Crystal record: Zr2Pt3Pd3 (Pmmm)

Zr2Pt3Pd3 was built from Sc2Pt3Pd3 (Pmmm) by replacing Sc by Zr.

The geometry is from r2SCAN (VASP, 500 eV cutoff) under symmetry constraints. Values from PBEsol (VASP), the machine-learned potential SevenNet-l3i5 and LAK (VASP) follow a separate relaxation.

Computing times, on virtual CPUs of a shared Intel Xeon server
Method | k-points | One run
r2SCAN (VASP) | 10×10×5 | 3.7 min on 4 CPUs
PBEsol (VASP) | 10×10×5 | 2.6 min on 2 CPUs
LAK (VASP) | 10×10×5 | 2.9 min on 8 CPUs
SevenNet-l3i5 | n/a | under 1 s on 1 CPU
One run is the wall time to compute the 8-atom cell from scratch, at fixed geometry with those k-points, plus any analysis of its bands, orbitals and charges, which differs between methods.

Optical values are for the mean permittivity over polarisations, from direct transitions, broadened by 0.1 eV or more, and lack excitons, local fields and phonons. They have a k-mesh of their own (14×14×8), which can leave them a few per cent off. Free electrons have Gaussian fillings of 0.2 eV here, and an assumed damping of 0.1 eV. In tests on known metals, the reflectance of orange or red light was typically 5 points off, but up to 30 in coloured ones such as copper and gold. In tests on known crystals, the index and extinction at 193 nm were typically 0.1 off, and at times 0.6. The density of states is a broadened average over interpolated bands, and can be 20% or more from the value at the Fermi level itself.

data_Zr2Pt3Pd3
_symmetry_space_group_name_H-M 'Pmmm'
_symmetry_Int_Tables_number 47
_cell_length_a 4.013
_cell_length_b 4.037
_cell_length_c 7.973
_cell_angle_alpha 90
_cell_angle_beta 90
_cell_angle_gamma 90
loop_
_atom_site_label
_atom_site_fract_x
_atom_site_fract_y
_atom_site_fract_z
Zr1 0 0 0.2506
Pd1 0 0.5 0
Pd2 0.5 0.5 0.2492
Pt1 0.5 0 0
Pt2 0.5 0 0.5
Pt3 0 0.5 0.5

Formation energy (eV/atom): r2SCAN gives −1.001, PBEsol gives −0.969, SevenNet-l3i5 gives −0.924
Volume per atom (Å³): r2SCAN gives 16.15, PBEsol gives 15.78, SevenNet-l3i5 gives 16.55, LAK gives 16.93
Reflectance at 589 nm (%): r2SCAN gives 63.1, PBEsol gives 62.3
Refractive index at 589 nm: r2SCAN gives 6.07, PBEsol gives 5.78
Extinction coefficient at 193 nm: r2SCAN gives 2.15, PBEsol gives 2.15
Bulk modulus (GPa): SevenNet-l3i5 gives 191
Density of states at E_F (states/eV per atom): r2SCAN gives 0.17, PBEsol gives 0.17, LAK gives 0.22

It has no band gap in r2SCAN, and the states at the Fermi level are mainly Zr d and Pd d.

At 0 K, SevenNet-l3i5 finds no imaginary vibration in a supercell of 32 atoms.